Computed properties of CoAg2Sb8 (P-1)

CoAg2Sb8 was derived from CoNi2Sn8 (P-1) by replacing Sn by Sb, then replacing Ni by Ag.

PBEsol: plane-wave DFT, gave the structure
HSE06: hybrid DFT, at the PBEsol geometry

Computing times, on virtual CPUs of a shared Intel Xeon server
Method | k-points | One run
PBEsol | 6×5×4 | 3.7 min on 1 CPU
HSE06 | 6×5×4 | 2.9 min on 8 CPUs
PBEsol+DMFT (w2dynamics) | 6×6×6 | not given
One run is the wall time to compute the 11-atom cell from scratch, at fixed geometry with those k-points, plus any analysis of its bands, orbitals and charges, which differs between methods. DMFT's k-points and times are for primitive cells, which can have fewer atoms, and one run covers its bands and all the iterations of its loop.

The properties listed below are for a state with no moment on Co. HSE06 tends to make a metal's bands too wide and its moments too large, so a GGA is often nearer to measurement. The density of states is a broadened average over interpolated bands, and can be 20% or more from the value at the Fermi level itself.

The crystal is triclinic (P-1). Its primitive cell in POSCAR format:
CoAg2Sb8
1.0
5.6053 -0.5501 0.2265
1.5316 6.4344 0.2176
0.9828 1.8909 7.2604
Co Ag Sb
1 2 8
Direct
0 0 0
0.307 0.313 0.366
0.693 0.687 0.634
0.1995 0.3099 0.014
0.8005 0.6901 0.986
0.1966 0.6181 0.6036
0.8034 0.3819 0.3964
0.2994 0.0031 0.7159
0.7006 0.9969 0.2841
0.3096 0.7752 0.1937
0.6904 0.2248 0.8063

Formation energy (eV/atom): PBEsol gives 0.043
Volume per atom (Å³): PBEsol gives 24.07
Density of states within 0.4 eV of E_F (states/eV per atom): PBEsol gives 0.48, HSE06 gives 0.38

It has no band gap in PBEsol. It has none in HSE06 either. r2SCAN in a DFT program has no result, as its relaxation didn't settle in 14 steps. The machine-learned potential SevenNet-0 has no result, as it relaxes the crystal to another structure. Dynamical mean-field theory (PBEsol+DMFT in w2dynamics; U = 7.3 eV and J = 0.88 eV on Co d; a static U of 2 eV on Sb p) describes the paramagnet at 600 K. Such results depend on U and J, and some true Mott insulators stay metals. The paramagnet is a Fermi liquid. It has a mass enhancement of 1.0 and no large unscreened d moment.

In PBEsol it is unstable against its elements.